Relaxed structures: RuCo3

In RuCo3, every Ru atom was replaced by Rh or Ir. Each began in the structure of RuCo3, and the atoms and the lattice relaxed within its symmetry.

RuCo3 (R-3m), spin-polarized, relaxed in PBEsol (VASP):
{"group": "R-3m", "cell": {"a": 2.534, "c": 24.238}, "sites": [["Co", "3b", 0, 0, 0.5], ["Co", "6c", 0, 0, 0.247], ["Ru", "3a", 0, 0, 0]]}

RhCo3 (R-3m), spin-polarized, relaxed in PBEsol (VASP) (doubtful):
{"group": "R-3m", "cell": {"a": 2.548, "c": 24.393}, "sites": [["Co", "3b", 0, 0, 0.5], ["Co", "6c", 0, 0, 0.2463], ["Rh", "3a", 0, 0, 0]]}

IrCo3 (R-3m), spin-polarized, relaxed in PBEsol (VASP):
{"group": "R-3m", "cell": {"a": 2.576, "c": 24.291}, "sites": [["Co", "3b", 0, 0, 0.5], ["Co", "6c", 0, 0, 0.246], ["Ir", "3a", 0, 0, 0]]}
